Computed properties of InGaSb2 (Pmc21)

InGaSb2 was modelled from InGaN2 (Pmc21; itself made from InN by substitution) by replacing N by Sb.

How was it computed?
Structure relaxed by PBE in the program VASP. Relaxed separately: the machine-learned potential PET-OMat-S+D3(BJ).

Computing times, on virtual CPUs of a shared server
Method | k-points | One run
PBE (VASP) | 6×4×4 | 4.4 min on 1 CPU
LAK (VASP) | 6×4×4 | 5.3 min on 6 CPUs
PET-OMat-S+D3(BJ) | n/a | under 1 s on 1 CPU
One run is the wall time to compute the 8-atom cell from scratch, at fixed geometry with those k-points, plus any analysis of its bands, orbitals and charges, which differs between methods.

Where are the atoms?
The crystal is orthorhombic (Pmc21). Its primitive cell in extended XYZ format, in Å:
8
Lattice="4.5254 0 0 0 7.855 0 0 0 7.4638" pbc="T T T"
Sb 0 2.714 2.724
Sb 2.263 1.401 6.634
Sb 2.263 6.454 2.902
Sb 0 5.141 6.456
Ga 0 2.654 0.015
Ga 0 5.201 3.747
In 2.263 1.333 3.764
In 2.263 6.522 0.032

In has 4 Sb at 2.85 to 2.87 Å; Ga has 4 Sb at 2.69 to 2.72 Å.

What does the calculation predict?
Formation energy (eV/atom): PBE gives −0.120, PET-OMat-S+D3(BJ) gives −0.047
Volume per atom (Å³): PBE gives 33.16, PET-OMat-S+D3(BJ) gives 31.83
Bulk modulus (GPa): PBE gives 40, PET-OMat-S+D3(BJ) gives 44
Highest TO phonon at Γ (cm⁻¹): PBE gives 200, PET-OMat-S+D3(BJ) gives 207

It has no band gap in PBE.

What is known of its stability?
At 0 K, PBE finds no imaginary vibration at the zone centre.